Relaxed structures: Pt2HgSe3

In Pt2HgSe3, every Hg atom was replaced by Mn, Zn or Cd. Each began in the structure of Pt2HgSe3, and the atoms and the lattice relaxed within its symmetry.

Pt2HgSe3 (P-3m1), relaxed in LDA (VASP):
{"group": "P-3m1", "cell": {"a": 7.345, "c": 5.199}, "sites": [["Hg", "2d", "1/3", "2/3", 0.3472], ["Pt", "1a", 0, 0, 0], ["Pt", "3e", 0, 0.5, 0], ["Se", "6i", 0.1719, 0.3438, 0.7538]]}

Pt2HgSe3 (P-3m1), relaxed in PBEsol (our DFT code):
{"group": "P-3m1", "cell": {"a": 7.381, "c": 5.268}, "sites": [["Hg", "2d", "1/3", "2/3", 0.3474], ["Pt", "1a", 0, 0, 0], ["Pt", "3e", 0, 0.5, 0], ["Se", "6i", 0.172, 0.344, 0.7575]]}

Pt2MnSe3 (P-3m1), spin-polarized, unstable to distortion according to a learned potential, relaxed in PBEsol (our DFT code):
{"group": "P-3m1", "cell": {"a": 7.525, "c": 4.669}, "sites": [["Mn", "2d", "1/3", "2/3", 0.3601], ["Pt", "1a", 0, 0, 0], ["Pt", "3e", 0, 0.5, 0], ["Se", "6i", 0.1763, 0.3527, 0.7356]]}

Pt2ZnSe3 (P-3m1), relaxed in PBEsol (our DFT code):
{"group": "P-3m1", "cell": {"a": 7.341, "c": 4.916}, "sites": [["Pt", "1a", 0, 0, 0], ["Pt", "3e", 0, 0.5, 0], ["Se", "6i", 0.1735, 0.347, 0.737], ["Zn", "2d", "1/3", "2/3", 0.324]]}

Pt2CdSe3 (P-3m1), relaxed in PBEsol (our DFT code):
{"group": "P-3m1", "cell": {"a": 7.389, "c": 5.194}, "sites": [["Cd", "2d", "1/3", "2/3", 0.3484], ["Pt", "1a", 0, 0, 0], ["Pt", "3e", 0, 0.5, 0], ["Se", "6i", 0.1727, 0.3455, 0.7538]]}

Pt2MnSe3 (P-3m1), held on the lattice of Pt2HgSe3, spin-polarized, relaxed in LDA (VASP):
{"group": "P-3m1", "cell": {"a": 7.345, "c": 5.199}, "sites": [["Mn", "2d", "1/3", "2/3", 0.3456], ["Pt", "1a", 0, 0, 0], ["Pt", "3e", 0, 0.5, 0], ["Se", "6i", 0.1754, 0.3508, 0.7469]]}

Pt2MnSe3 (P-3m1), held on the lattice of Pt2HgSe3, spin-polarized, relaxed in PBEsol (our DFT code):
{"group": "P-3m1", "cell": {"a": 7.381, "c": 5.268}, "sites": [["Mn", "2d", "1/3", "2/3", 0.3484], ["Pt", "1a", 0, 0, 0], ["Pt", "3e", 0, 0.5, 0], ["Se", "6i", 0.1752, 0.3505, 0.751]]}
